Computed properties of SrCaSb4O8 (Cm)

SrCaSb4O8 was derived from SrBi2O4 (C2/m) by replacing 50% of the Sr by Ba in an ordered pattern, then replacing Ba by Ca, then replacing Bi by Sb.

r2SCAN+D3(BJ): meta-GGA DFT (VASP), gave the structure
HSE06+D3(BJ): hybrid DFT (VASP), at the r2SCAN+D3(BJ) geometry
rev-vdW-DF2: plane-wave DFT (VASP), relaxed for itself

Computing times, on virtual CPUs of a shared Intel Xeon server
Method | k-points | One run
r2SCAN+D3(BJ) (VASP) | 6×4×6 | 6.1 min on 2 CPUs
rev-vdW-DF2 (VASP) | 6×4×6 | 2.8 min on 4 CPUs
SCAN+rVV10 (VASP) | 6×4×6 | 9 min on 2 CPUs
mBJ (VASP) | 6×4×6 | 8.5 min on 2 CPUs
DD-RSH-CAM (VASP) | 3×2×3 | 3.5 min on 12 CPUs
HSE06+D3(BJ) (VASP) | 3×2×3 | 4.4 min on 12 CPUs
One run is the wall time to compute the 14-atom cell from scratch, at fixed geometry with those k-points, plus any analysis of its bands, orbitals and charges, which differs between methods. One run of DD-RSH-CAM (VASP) leaves out the run for its permittivity.

Spin-orbit coupling is left out of the properties listed below, though the crystal holds Sb. Optical values are for the mean permittivity over polarisations, from direct transitions, broadened by 0.1 eV or more, and lack excitons, local fields and phonons. They have a k-mesh of their own (8×6×8), which can leave them a few per cent off. For HSE06+D3(BJ) they come from the transitions of r2SCAN+D3(BJ), all moved by the difference between the direct gaps, which can jump by a few tenths of an eV where that gap changes its k-point or its bands. The onset of absorption is not the band gap. In tests on known crystals, it was typically 23% too low in PBEsol and 8% too low in r2SCAN, but 9% too high with the hybrid HSE06.

The crystal is monoclinic (Cm). Its primitive cell in extended XYZ format, in Å:
14
Lattice="0 4.1121 0 -0.6846 0 6.0873 9.5981 -2.0561 -0.1448" pbc="T T T"
O 1.747 0 1.098
O 7.152 2.056 4.86
O 3.164 0 5.263
O 5.742 2.056 0.824
O 5.67 0 3.495
O 3.319 2.056 2.281
O 7.702 0 0.14
O 1.095 2.056 5.79
Ca 4.52 0 1.459
Sr 4.443 2.056 4.465
Sb 1.246 0 5.154
Sb 7.658 2.056 0.821
Sb 7.454 0 4.226
Sb 1.482 2.056 1.72

Method | Band gap (eV) | Formation energy (eV/atom) | Volume per atom (Å³) | Onset of strong absorption (10 per μm), in eV
r2SCAN+D3(BJ) | 3.15 | −2.104 | 17.13 | 3.59
HSE06+D3(BJ) | 3.77 | n/a | n/a | 4.25
rev-vdW-DF2 | 2.78 | −2.049 | 17.36 | 3.14

In r2SCAN+D3(BJ) the gap is indirect; the valence edge is mainly O p and Sb s.

At 0 K, the machine-learned potential MACE-MPA-0+D3(BJ) finds no imaginary vibration in a supercell of 56 atoms.